Relaxed structures: TiWSi4

In TiWSi4, every Ti atom was replaced by Nb or Hf. Each began in the structure of TiWSi4, and the atoms and the lattice relaxed within its symmetry.

TiWSi4 (Amm2), unstable to distortion according to a learned potential, relaxed in SCAN (VASP):
{"group": "Amm2", "cell": {"a": 3.864, "b": 3.345, "c": 12.801}, "sites": [["Si", "2a", 0, 0, 0.4399], ["Si", "2a", 0, 0, 0.754], ["Si", "2b", 0.5, 0, 0.2403], ["Si", "2b", 0.5, 0, 0.5648], ["Ti", "2b", 0.5, 0, 0.8986], ["W", "2a", 0, 0, 0.1025]]}

TiWSi4 (Amm2), unstable to distortion according to a learned potential, relaxed in vdW-DF-cx (SIESTA):
{"group": "Amm2", "cell": {"a": 3.901, "b": 3.37, "c": 12.875}, "sites": [["Si", "2a", 0, 0, 0.2441], ["Si", "2a", 0, 0, 0.5609], ["Si", "2b", 0.5, 0, 0.4373], ["Si", "2b", 0.5, 0, 0.759], ["Ti", "2b", 0.5, 0, 0.1009], ["W", "2a", 0, 0, 0.8977]]}

NbWSi4 (Amm2), unstable to distortion according to a learned potential, relaxed in r2SCAN (VASP):
{"group": "Amm2", "cell": {"a": 4.043, "b": 3.305, "c": 12.79}, "sites": [["Nb", "2b", 0.5, 0, 0.8984], ["Si", "2a", 0, 0, 0.4436], ["Si", "2a", 0, 0, 0.7558], ["Si", "2b", 0.5, 0, 0.233], ["Si", "2b", 0.5, 0, 0.5666], ["W", "2a", 0, 0, 0.1027]]}

NbWSi4 (Amm2), unstable to distortion according to a learned potential, relaxed in PBEsol (GPAW):
{"group": "Amm2", "cell": {"a": 4.093, "b": 3.269, "c": 12.676}, "sites": [["Nb", "2b", 0.5, 0, 0.1003], ["Si", "2a", 0, 0, 0.2419], ["Si", "2a", 0, 0, 0.5596], ["Si", "2b", 0.5, 0, 0.4327], ["Si", "2b", 0.5, 0, 0.767], ["W", "2a", 0, 0, 0.8986]]}

NbWSi4 (Amm2), unstable to distortion according to a learned potential, relaxed in vdW-DF-cx (SIESTA):
{"group": "Amm2", "cell": {"a": 4.122, "b": 3.284, "c": 12.734}, "sites": [["Nb", "2b", 0.5, 0, 0.8997], ["Si", "2a", 0, 0, 0.4399], ["Si", "2a", 0, 0, 0.7585], ["Si", "2b", 0.5, 0, 0.2334], ["Si", "2b", 0.5, 0, 0.5671], ["W", "2a", 0, 0, 0.1014]]}

HfWSi4 (Amm2), unstable to distortion according to a learned potential, relaxed in r2SCAN (VASP):
{"group": "Amm2", "cell": {"a": 3.907, "b": 3.44, "c": 13.37}, "sites": [["Hf", "2b", 0.5, 0, 0.1034], ["Si", "2a", 0, 0, 0.2526], ["Si", "2a", 0, 0, 0.5471], ["Si", "2b", 0.5, 0, 0.4332], ["Si", "2b", 0.5, 0, 0.7664], ["W", "2a", 0, 0, 0.8973]]}

HfWSi4 (Amm2), unstable to distortion according to a learned potential, relaxed in PBEsol (GPAW):
{"group": "Amm2", "cell": {"a": 3.944, "b": 3.419, "c": 13.236}, "sites": [["Hf", "2b", 0.5, 0, 0.8977], ["Si", "2a", 0, 0, 0.4504], ["Si", "2a", 0, 0, 0.7486], ["Si", "2b", 0.5, 0, 0.2331], ["Si", "2b", 0.5, 0, 0.5684], ["W", "2a", 0, 0, 0.1018]]}

HfWSi4 (Amm2), unstable to distortion according to a learned potential, relaxed in SCAN (VASP):
{"group": "Amm2", "cell": {"a": 3.93, "b": 3.406, "c": 13.223}, "sites": [["Hf", "2b", 0.5, 0, 0.1025], ["Si", "2a", 0, 0, 0.2524], ["Si", "2a", 0, 0, 0.5501], ["Si", "2b", 0.5, 0, 0.4302], ["Si", "2b", 0.5, 0, 0.7668], ["W", "2a", 0, 0, 0.8979]]}

HfWSi4 (Amm2), unstable to distortion according to a learned potential, relaxed in vdW-DF-cx (SIESTA):
{"group": "Amm2", "cell": {"a": 3.958, "b": 3.438, "c": 13.307}, "sites": [["Hf", "2b", 0.5, 0, 0.1025], ["Si", "2a", 0, 0, 0.2509], ["Si", "2a", 0, 0, 0.5506], ["Si", "2b", 0.5, 0, 0.4322], ["Si", "2b", 0.5, 0, 0.7659], ["W", "2a", 0, 0, 0.8979]]}

HfWSi4 (Amm2), held on the lattice of TiWSi4, relaxed in r2SCAN (VASP):
{"group": "Amm2", "cell": {"a": 3.844, "b": 3.374, "c": 12.892}, "sites": [["Hf", "2b", 0.5, 0, 0.8981], ["Si", "2a", 0, 0, 0.4482], ["Si", "2a", 0, 0, 0.7494], ["Si", "2b", 0.5, 0, 0.2343], ["Si", "2b", 0.5, 0, 0.5685], ["W", "2a", 0, 0, 0.1016]]}

HfWSi4 (Amm2), held on the lattice of TiWSi4, relaxed in PBEsol (GPAW):
{"group": "Amm2", "cell": {"a": 3.88, "b": 3.351, "c": 12.766}, "sites": [["Hf", "2b", 0.5, 0, 0.8991], ["Si", "2a", 0, 0, 0.4456], ["Si", "2a", 0, 0, 0.7507], ["Si", "2b", 0.5, 0, 0.2339], ["Si", "2b", 0.5, 0, 0.5698], ["W", "2a", 0, 0, 0.1009]]}

HfWSi4 (Amm2), held on the lattice of TiWSi4, relaxed in vdW-DF-cx (SIESTA):
{"group": "Amm2", "cell": {"a": 3.9, "b": 3.37, "c": 12.875}, "sites": [["Hf", "2b", 0.5, 0, 0.8988], ["Si", "2a", 0, 0, 0.4453], ["Si", "2a", 0, 0, 0.751], ["Si", "2b", 0.5, 0, 0.2344], ["Si", "2b", 0.5, 0, 0.5692], ["W", "2a", 0, 0, 0.1012]]}
